Computed properties of KWBr6 (R-3m)

KWBr6 was built from RbWBr6 (R-3m) by replacing Rb by K.

The geometry is from r2SCAN (our DFT code, 500 eV cutoff) under symmetry constraints. Values from the hybrid HSE06 (our DFT code), PBEsol (our DFT code) and the machine-learned potential PET-OMat-S follow a separate relaxation.

Computing times, on virtual CPUs of a shared AMD EPYC server
Method | k-points | One run
r2SCAN (our DFT code) | 6×6×6 | 42 s on 1 CPU
PBEsol (our DFT code) | 6×6×6 | 32 s on 1 CPU
TPSS (VASP) | 6×6×6 | not given
TM (VASP) | 6×6×6 | not given
HISS (our DFT code) | 5×5×5 | 47 s on 4 CPUs
HSE06 (our DFT code) | 5×5×5 | 55 s on 4 CPUs
PET-OMat-S | n/a | under 1 s on 1 CPU
One run is the wall time to compute the 8-atom cell from scratch, at fixed geometry with those k-points, plus any analysis of its bands, orbitals and charges, which differs between methods.

A machine-learned potential finds that this structure, once disturbed, distorts and gains at least 6 meV per atom. The formation energy's elemental references include the Br2 molecule. HSE06 tends to make a metal's bands too wide and its moments too large, so a GGA is often nearer to measurement. The density of states is a broadened average over interpolated bands, and can be 20% or more from the value at the Fermi level itself.

data_KWBr6
_symmetry_space_group_name_H-M 'R-3m'
_symmetry_Int_Tables_number 166
_cell_length_a 10.167
_cell_length_b 10.167
_cell_length_c 8.835
_cell_angle_alpha 90
_cell_angle_beta 90
_cell_angle_gamma 120
loop_
_atom_site_label
_atom_site_fract_x
_atom_site_fract_y
_atom_site_fract_z
Br1 0.2181 0.4362 0.0038
K1 0 0 0
W1 0 0 0.5

Property | r2SCAN | HSE06 | PBEsol | PET-OMat-S
Formation energy (eV/atom) | −1.020 | −0.850 | −0.914 | −0.947
Volume per atom (Å³) | 32.95 | 39.05 | 31.35 | 37.25
Density of states at E_F (states/eV per atom) | 1.26 | 0.65 | 1.17 | n/a
Highest phonon at Γ (cm⁻¹) | 235 | 233 | 233 | 221

It has no band gap in r2SCAN, and the states at the Fermi level are mainly W d and Br p. It has none in HISS or HSE06 either.

At 0 K, r2SCAN finds a vibration that is very soft or unstable.